Mn8Co3NiAl4 (P-43m)

This crystal was built from Mn2CoAl (F-43m) by replacing 25% of the Co by Ni in an ordered pattern.

PBEsol: plane-wave DFT (VASP), gave the structure
PET-OMat-S: machine-learned potential, relaxed for itself
r2SCAN: meta-GGA DFT (VASP), at the PBEsol geometry

Computing times, on virtual CPUs of a shared Intel Xeon server
Method | k-points | One run
PBEsol (VASP) | 6×6×6 | not given
r2SCAN (VASP) | 6×6×6 | not given
HSE06 (VASP) | 3×3×3 | not given
PET-OMat-S | n/a | under 1 s on 1 CPU
PBEsol+DMFT (w2dynamics) | 8×8×8 | 21 min on 16 CPUs
One run is the wall time to compute the 16-atom cell from scratch, at fixed geometry with those k-points, plus any analysis of its bands, orbitals and charges, which differs between methods. DMFT's k-points and times are for primitive cells, which can have fewer atoms, and one run covers its bands and all the iterations of its loop.

The formation energy's elemental references include antiferromagnetic fcc Mn. The density of states is a broadened average over interpolated bands, and can be 20% or more from the value at the Fermi level itself. The spins were started parallel, and another order may lie lower.

The crystal is cubic (P-43m). Its primitive cell in fractional coordinates:
a, b, c = 5.657, 5.657, 5.657 Å; α, β, γ = 90°, 90°, 90°
Al 0.2496 0.2496 0.2496
Al 0.2496 0.7504 0.7504
Al 0.7504 0.2496 0.7504
Al 0.7504 0.7504 0.2496
Mn 0 0 0
Mn 0 0.5 0.5
Mn 0.5 0 0.5
Mn 0.5 0.5 0
Mn 0.7517 0.7517 0.7517
Mn 0.7517 0.2483 0.2483
Mn 0.2483 0.7517 0.2483
Mn 0.2483 0.2483 0.7517
Ni 0.5 0.5 0.5
Co 0.5 0 0
Co 0 0.5 0
Co 0 0 0.5

At 0 K, PET-OMat-S finds no imaginary vibration at the zone centre.

Formation energy (eV/atom): PET-OMat-S gives −0.272
Spin moment per atom (μB): r2SCAN gives 1.94
Volume per atom (Å³): PET-OMat-S gives 11.72
Bulk modulus (GPa): PET-OMat-S gives 128
Density of states within 0.4 eV of E_F (states/eV per atom): r2SCAN gives 0.75

Dynamical mean-field theory (PBEsol+DMFT in w2dynamics; U = 7.3 eV and J = 0.88 eV on Co d; U = 6 eV and J = 0.76 eV on Mn d; U = 8.5 eV and J = 0.93 eV on Ni d) describes the paramagnet at 600 K. Such results depend on U and J. The paramagnet is a bad metal, in which d electrons of Mn scatter too strongly to form quasiparticles, so it has no mass enhancement. It has unscreened d moments of up to 2.4 μB.